Relaxed structures: PtPd

Biaxial strain was applied to PtPd in the (001) plane. Positive strain is tensile. The atoms and the rest of the lattice relaxed, so that the only stress is the imposed one.

PtPd (P4/mmm), -0.5% biaxial strain in the (001) plane, relaxed in PBEsol (GPAW):
{"group": "P4/mmm", "cell": {"a": 2.738, "c": 3.927}, "sites": [["Pd", "1d", 0.5, 0.5, 0.5], ["Pt", "1a", 0, 0, 0]]}

PtPd (P4/mmm), -1% biaxial strain in the (001) plane, relaxed in PBEsol (GPAW):
{"group": "P4/mmm", "cell": {"a": 2.724, "c": 3.955}, "sites": [["Pd", "1d", 0.5, 0.5, 0.5], ["Pt", "1a", 0, 0, 0]]}

PtPd (P4/mmm), -1.5% biaxial strain in the (001) plane, relaxed in PBEsol (GPAW):
{"group": "P4/mmm", "cell": {"a": 2.71, "c": 3.983}, "sites": [["Pd", "1d", 0.5, 0.5, 0.5], ["Pt", "1a", 0, 0, 0]]}

PtPd (P4/mmm), -1.5% biaxial strain in the (001) plane, other dimensions held, relaxed in PBEsol (GPAW):
{"group": "P4/mmm", "cell": {"a": 2.71, "c": 3.899}, "sites": [["Pd", "1d", 0.5, 0.5, 0.5], ["Pt", "1a", 0, 0, 0]]}
